Triclinic InB4PSb2As2 from first principles

This crystal was modelled from InAl4PSb4 (I-4; itself made from AlSb by substitution) by replacing Al by B, then replacing 50% of the Sb by As in an ordered pattern.

r2SCAN: meta-GGA DFT (our DFT code), gave the structure
G0W0@HSE06: many-body GW (VASP), at the r2SCAN geometry
PBEsol: plane-wave DFT (our DFT code), relaxed for itself

Computing times, on virtual CPUs of a shared AMD EPYC server
Method | k-points | One run
r2SCAN (our DFT code) | 6×6×6 | 2.9 min on 1 CPU
PBEsol (our DFT code) | 6×6×6 | 91 s on 1 CPU
r2SCAN+rVV10 (our DFT code) | 6×6×6 | 2.1 min on 2 CPUs
HSE06 (VASP) | 3×3×3 | not given
RS-DDH+SOC (our DFT code) | 3×3×3 | 4 min on 2 CPUs
G0W0@HSE06 (VASP) | 3×3×3 | not given
One run is the wall time to compute the 10-atom cell from scratch, at fixed geometry with those k-points, plus any analysis of its bands, orbitals and charges, which differs between methods. One run of RS-DDH+SOC (our DFT code) leaves out the run for its permittivity.

The G0W0@HSE06 k-mesh misses a band edge, which was reached by a step of 0.39 eV along the r2SCAN bands. Spin-orbit coupling is left out of the properties listed below, though the crystal holds Sb. The formation energy's elemental references include orthorhombic P.

Triclinic, P1 (No. 1), with a = 5.188 Å, b = 6.293 Å, c = 6.322 Å, α = 80.4°, β = 65.9°, γ = 66.3°
B (0.414, 0.417, 0.762), (0.176, 0.233, 0.435), (0.839, 0.774, 0.600), (0.558, 0.583, 0.219)
P (0.247, 0.503, 0.505)
In (0.017, 0.986, 0.981)
As (0.821, 0.118, 0.657), (0.527, 0.653, 0.881)
Sb (0.587, 0.887, 0.349), (0.064, 0.346, 0.111)

Property | r2SCAN | G0W0@HSE06 | PBEsol
Band gap (eV) | 1.02 | 1.57 | 0.74
Formation energy (eV/atom) | 0.162 | n/a | 0.210
Volume per atom (Å³) | 17.25 | n/a | 16.92
Mean static permittivity | 13.2 | n/a | n/a
Bulk modulus (GPa) | n/a | n/a | 104

In r2SCAN the gap is indirect; the valence edge is mainly B p, As p and Sb p.

At 0 K, r2SCAN finds no imaginary vibration at the zone centre. In r2SCAN it is unstable against its elements.